Relaxed structures: In3GaP3Sb

In In3GaP3Sb, every P atom was replaced by N or As. Each began in the structure of In3GaP3Sb, and the atoms and the lattice relaxed within its symmetry.

In3GaP3Sb (Pmm2), relaxed in r2SCAN+SOC (our DFT code):
{"group": "Pmm2", "cell": {"a": 4.197, "b": 8.455, "c": 5.92}, "sites": [["Ga", "1a", 0, 0, 0.0065], ["In", "1b", 0, 0.5, 0.9629], ["In", "2h", 0.5, 0.2223, 0.5117], ["P", "1c", 0.5, 0, 0.2209], ["P", "2g", 0, 0.2264, 0.7617], ["Sb", "1d", 0.5, 0.5, 0.2631]]}

In3GaP3Sb (Pmm2), relaxed in HSE06 (our DFT code):
{"group": "Pmm2", "cell": {"a": 4.197, "b": 8.449, "c": 5.922}, "sites": [["Ga", "1a", 0, 0, 0.0066], ["In", "1b", 0, 0.5, 0.9632], ["In", "2h", 0.5, 0.223, 0.5117], ["P", "1c", 0.5, 0, 0.2223], ["P", "2g", 0, 0.2271, 0.7611], ["Sb", "1d", 0.5, 0.5, 0.2623]]}

In3GaP3Sb (Pmm2), relaxed in SCAN0 (VASP):
{"group": "Pmm2", "cell": {"a": 4.16, "b": 8.366, "c": 5.892}, "sites": [["Ga", "1a", 0, 0, 0.008], ["In", "1b", 0, 0.5, 0.9633], ["In", "2h", 0.5, 0.2233, 0.511], ["P", "1c", 0.5, 0, 0.2227], ["P", "2g", 0, 0.2269, 0.7612], ["Sb", "1d", 0.5, 0.5, 0.2616]]}

In3GaP3Sb (Pmm2), relaxed in LDA (CP2K):
{"group": "Pmm2", "cell": {"a": 4.146, "b": 8.362, "c": 5.861}, "sites": [["Ga", "1a", 0, 0, 0.0074], ["In", "1b", 0, 0.5, 0.9618], ["In", "2h", 0.5, 0.2222, 0.5115], ["P", "1c", 0.5, 0, 0.2206], ["P", "2g", 0, 0.2266, 0.7619], ["Sb", "1d", 0.5, 0.5, 0.2634]]}

In3GaN3Sb (Pmm2), relaxed in r2SCAN (our DFT code):
{"group": "Pmm2", "cell": {"a": 3.432, "b": 8.134, "c": 5.088}, "sites": [["Ga", "1a", 0, 0, 0.0145], ["In", "1b", 0, 0.5, 0.8336], ["In", "2h", 0.5, 0.1872, 0.5314], ["N", "1c", 0.5, 0, 0.2253], ["N", "2g", 0, 0.1957, 0.7818], ["Sb", "1d", 0.5, 0.5, 0.3001]]}

In3GaN3Sb (Pmm2), relaxed in PBEsol (our DFT code):
{"group": "Pmm2", "cell": {"a": 3.415, "b": 8.086, "c": 5.085}, "sites": [["Ga", "1a", 0, 0, 0.0158], ["In", "1b", 0, 0.5, 0.831], ["In", "2h", 0.5, 0.1878, 0.5317], ["N", "1c", 0.5, 0, 0.2261], ["N", "2g", 0, 0.1968, 0.783], ["Sb", "1d", 0.5, 0.5, 0.2977]]}

In3GaN3Sb (Pmm2), relaxed in r2SCAN+SOC (our DFT code):
{"group": "Pmm2", "cell": {"a": 3.433, "b": 8.137, "c": 5.082}, "sites": [["Ga", "1a", 0, 0, 0.0143], ["In", "1b", 0, 0.5, 0.8338], ["In", "2h", 0.5, 0.1872, 0.5314], ["N", "1c", 0.5, 0, 0.2252], ["N", "2g", 0, 0.1957, 0.7817], ["Sb", "1d", 0.5, 0.5, 0.3004]]}

In3GaN3Sb (Pmm2), relaxed in HSE06 (our DFT code):
{"group": "Pmm2", "cell": {"a": 3.422, "b": 8.119, "c": 5.084}, "sites": [["Ga", "1a", 0, 0, 0.0148], ["In", "1b", 0, 0.5, 0.8328], ["In", "2h", 0.5, 0.1873, 0.5321], ["N", "1c", 0.5, 0, 0.2277], ["N", "2g", 0, 0.1961, 0.7806], ["Sb", "1d", 0.5, 0.5, 0.2994]]}

In3GaN3Sb (Pmm2), relaxed in LDA (CP2K):
{"group": "Pmm2", "cell": {"a": 3.402, "b": 8.019, "c": 5.065}, "sites": [["Ga", "1a", 0, 0, 0.016], ["In", "1b", 0, 0.5, 0.8341], ["In", "2h", 0.5, 0.1885, 0.5309], ["N", "1c", 0.5, 0, 0.2254], ["N", "2g", 0, 0.1973, 0.7828], ["Sb", "1d", 0.5, 0.5, 0.2972]]}

In3GaAs3Sb (Pmm2), relaxed in SCAN0 (VASP):
{"group": "Pmm2", "cell": {"a": 4.274, "b": 8.558, "c": 6.036}, "sites": [["As", "1c", 0.5, 0, 0.2236], ["As", "2g", 0, 0.2309, 0.7596], ["Ga", "1a", 0, 0, 0.0047], ["In", "1b", 0, 0.5, 0.9769], ["In", "2h", 0.5, 0.2294, 0.5078], ["Sb", "1d", 0.5, 0.5, 0.2599]]}

In3GaAs3Sb (Pmm2), relaxed in LDA (CP2K):
{"group": "Pmm2", "cell": {"a": 4.27, "b": 8.583, "c": 6.023}, "sites": [["As", "1c", 0.5, 0, 0.2221], ["As", "2g", 0, 0.2308, 0.7607], ["Ga", "1a", 0, 0, 0.0045], ["In", "1b", 0, 0.5, 0.9754], ["In", "2h", 0.5, 0.2287, 0.5075], ["Sb", "1d", 0.5, 0.5, 0.2618]]}

In3GaAs3Sb (Pmm2), held on the lattice of In3GaP3Sb, relaxed in r2SCAN (our DFT code):
{"group": "Pmm2", "cell": {"a": 4.199, "b": 8.457, "c": 5.922}, "sites": [["As", "1c", 0.5, 0, 0.2197], ["As", "2g", 0, 0.2295, 0.7617], ["Ga", "1a", 0, 0, 0.006], ["In", "1b", 0, 0.5, 0.9721], ["In", "2h", 0.5, 0.2276, 0.5078], ["Sb", "1d", 0.5, 0.5, 0.263]]}

In3GaAs3Sb (Pmm2), held on the lattice of In3GaP3Sb, relaxed in HSE06 (our DFT code):
{"group": "Pmm2", "cell": {"a": 4.197, "b": 8.449, "c": 5.922}, "sites": [["As", "1c", 0.5, 0, 0.221], ["As", "2g", 0, 0.2302, 0.7612], ["Ga", "1a", 0, 0, 0.006], ["In", "1b", 0, 0.5, 0.9727], ["In", "2h", 0.5, 0.2283, 0.5078], ["Sb", "1d", 0.5, 0.5, 0.2622]]}

In3GaAs3Sb (Pmm2), held on the lattice of In3GaP3Sb, relaxed in LDA (CP2K):
{"group": "Pmm2", "cell": {"a": 4.146, "b": 8.362, "c": 5.861}, "sites": [["As", "1c", 0.5, 0, 0.2197], ["As", "2g", 0, 0.2298, 0.7619], ["Ga", "1a", 0, 0, 0.0065], ["In", "1b", 0, 0.5, 0.9719], ["In", "2h", 0.5, 0.2278, 0.5074], ["Sb", "1d", 0.5, 0.5, 0.2632]]}
